Computed properties of MgZr2Au (P4mm)

MgZr2Au was derived from MgZr2Rh (P4mm) by replacing Rh by Au.

The geometry is from r2SCAN (our DFT code, 500 eV cutoff) under symmetry constraints. Values from PBEsol (our DFT code) follow a separate relaxation.

Computing times, on virtual CPUs of a shared AMD EPYC server
Method | k-points | One run
r2SCAN (our DFT code) | 12×12×5 | 62 s on 1 CPU
PBEsol (our DFT code) | 12×12×5 | 34 s on 1 CPU
rSCAN (GPAW) | 12×12×5 | not given
MS-B86bl (VASP) | 12×12×5 | not given
HSE06 (our DFT code) | 10×10×4 | 55 s on 4 CPUs
HSE12s (our DFT code) | 10×10×4 | 73 s on 4 CPUs
One run is the wall time to compute the 4-atom cell from scratch, at fixed geometry with those k-points, plus any analysis of its bands, orbitals and charges, which differs between methods.

The plasma energy is the unscreened one, from the bands' slopes on the Fermi surface, which was sampled on a fine grid of its own, and not on the k-mesh. It is not the plasmon's energy, which is shifted by transitions between bands. Among metals that have been measured, Drude fits to optical data mostly come within 10% of such values for simple and noble metals. They are up to about 40% lower for transition metals and their compounds, and lower still for strongly correlated ones. The mean over directions is a root mean square. Spin-orbit coupling can matter with Au: in tests on metals with 5d elements, it lowered the plasma energy by 5% typically and 17% at most. The resistivity is only the part that phonons cause in a perfect, ordered crystal, by the Boltzmann equation with harmonic phonons and no thermal expansion. In tests, half of 74 compounds measured 1.1 to 2 times r2SCAN's value, or 1.2 to 2.1 times PBEsol's, in part from their defects. A quarter measured more, carbides often several times as much, and a few about a third less than was computed. Spin-orbit coupling is left out, and can matter with Au: in tests with Ta, W, Re, Ir and Pt, leaving it out put the resistivity 4 to 36% low. The mean over directions is the inverse of the mean conductivity, and is near a polycrystal's value.

Tetragonal, P4mm (No. 99), with a = 3.227 Å, c = 8.109 Å
Mg 1a (0, 0, 0.997)
Zr 1a (0, 0, 0.435), 1b (1/2, 1/2, 0.700)
Au 1b (1/2, 1/2, 0.200)

Property | r2SCAN | PBEsol
Formation energy (eV/atom) | −0.348 | −0.326
Volume per atom (Å³) | 21.12 | 20.48
Resistivity from phonons at 300 K (mean over directions), in μΩ cm | 22.1 | 29.2
Drude plasma energy (mean over directions), in eV | 3.98 | 3.91

It has no band gap in r2SCAN, and the states at the Fermi level are mainly Zr d. It has none in HSE06 or HSE12s either.

At 0 K, r2SCAN finds no imaginary vibration in a supercell of 128 atoms.